Relaxed structures: LaBr3

In LaBr3, every Br atom was replaced by Cl or I. Each began in the structure of LaBr3, and the atoms and the lattice relaxed within its symmetry.

LaBr3 (P63/m), relaxed in PBEsol (CP2K):
{"group": "P6_3/m", "cell": {"a": 7.959, "c": 4.48}, "sites": [["Br", "6h", 0.086, 0.3838, 0.75], ["La", "2c", "1/3", "2/3", 0.25]]}

LaCl3 (P63/m), relaxed in PBEsol (CP2K):
{"group": "P6_3/m", "cell": {"a": 7.437, "c": 4.347}, "sites": [["Cl", "6h", 0.0862, 0.3862, 0.75], ["La", "2c", "1/3", "2/3", 0.25]]}

LaI3 (P63/m), relaxed in r2SCAN (VASP):
{"group": "P6_3/m", "cell": {"a": 9.054, "c": 4.63}, "sites": [["I", "6h", 0.093, 0.3913, 0.75], ["La", "2c", "1/3", "2/3", 0.25]]}

LaI3 (P63/m), relaxed in PBEsol (CP2K):
{"group": "P6_3/m", "cell": {"a": 8.775, "c": 4.649}, "sites": [["I", "6h", 0.0867, 0.3843, 0.75], ["La", "2c", "1/3", "2/3", 0.25]]}

LaCl3 (P63/m), held on the lattice of LaBr3, relaxed in r2SCAN (VASP):
{"group": "P6_3/m", "cell": {"a": 8.068, "c": 4.507}, "sites": [["Cl", "6h", 0.0931, 0.4137, 0.75], ["La", "2c", "1/3", "2/3", 0.25]]}

LaCl3 (P63/m), held on the lattice of LaBr3, relaxed in PBEsol (CP2K):
{"group": "P6_3/m", "cell": {"a": 7.959, "c": 4.48}, "sites": [["Cl", "6h", 0.0914, 0.4116, 0.75], ["La", "2c", "1/3", "2/3", 0.25]]}
